Relaxed structures: YLuAl2O6

In YLuAl2O6, every Al atom was replaced by Sc, Ga or In. Each began in the structure of YLuAl2O6, and the atoms and the lattice relaxed within its symmetry.

YLuSc2O6 (I-42m), unstable to distortion according to a learned potential, relaxed in PBE (VASP):
{"group": "I-42m", "cell": {"a": 5.613, "c": 7.91}, "sites": [["Lu", "2a", 0, 0, 0], ["O", "4c", 0, 0.5, 0], ["O", "8i", 0.1614, 0.1614, 0.7575], ["Sc", "4d", 0, 0.5, 0.25], ["Y", "2b", 0, 0, 0.5]]}

YLuSc2O6 (I-42m), held on the lattice of YLuAl2O6, relaxed in PBE (VASP):
{"group": "I-42m", "cell": {"a": 5.224, "c": 7.425}, "sites": [["Lu", "2a", 0, 0, 0], ["O", "4c", 0, 0.5, 0], ["O", "8i", 0.1615, 0.1615, 0.7564], ["Sc", "4d", 0, 0.5, 0.25], ["Y", "2b", 0, 0, 0.5]]}
